Relaxed structures: HfTa3C2N2

In HfTa3C2N2, every N atom was replaced by O, P or As. Each began in the structure of HfTa3C2N2, and the atoms and the lattice relaxed within its symmetry.

HfTa3C2O2 (P3m1), held on the lattice of HfTa3C2N2, relaxed in PBE (VASP):
{"group": "P3m1", "cell": {"a": 3.085, "c": 11.364}, "sites": [["C", "1c", "2/3", "1/3", 0.3758], ["C", "1c", "2/3", "1/3", 0.8702], ["Hf", "1a", 0, 0, 0.9968], ["O", "1b", "1/3", "2/3", 0.1214], ["O", "1b", "1/3", "2/3", 0.6275], ["Ta", "1a", 0, 0, 0.2572], ["Ta", "1a", 0, 0, 0.4951], ["Ta", "1a", 0, 0, 0.7558]]}
